Crystal record: SiMoCN (P3m1)

This crystal was built from TiMoCN (P3m1; itself made from MoN by substitution) by replacing Ti by Si.

How was it computed?
The geometry is from PBE (Quantum ESPRESSO, 90 Ry cutoff) under symmetry constraints. Values from the machine-learned potential MACE-MPA-0 follow a separate relaxation.

Computing times, on virtual CPUs of a shared server
Method | k-points | One run
PBE (Quantum ESPRESSO) | 16×16×4 | 2 min on 8 CPUs
rSCAN (VASP) | 16×16×4 | not given
MACE-MPA-0 | n/a | under 1 s on 1 CPU
One run is the wall time to compute the 8-atom cell from scratch, at fixed geometry with those k-points, plus any analysis of its bands, orbitals and charges, which differs between methods.

A machine-learned potential finds that this structure, once disturbed, distorts and gains at least 148 meV per atom. The density of states is a broadened average over interpolated bands, and can be 20% or more from the value at the Fermi level itself. The formation energy's elemental references include diamond-cubic C.

What does the calculation predict?
Method | Formation energy (eV/atom) | Volume per atom (Å³) | Density of states at E_F (states/eV per atom)
PBE | 0.130 | 9.42 | 0.31
MACE-MPA-0 | 0.089 | 9.43 | n/a

It has no band gap in PBE.

What is known of its stability?
At 0 K, MACE-MPA-0 finds it unstable, with imaginary vibration at the zone centre (down to 64i cm⁻¹). In PBE it is unstable against its elements.

Where are the atoms?
The crystal is trigonal (P3m1). Its primitive cell in extended XYZ format, in Å:
8
Lattice="2.8486 0 0 -1.4243 2.4669 0 0 0 10.7191" pbc="T T T"
C 1.424 0.822 9.587
C 0 1.645 1.202
N 0 1.645 3.739
N 1.424 0.822 6.79
Si 0 0 2.541
Si 0 0 0.097
Mo 0 0 8.199
Mo 0 0 5.361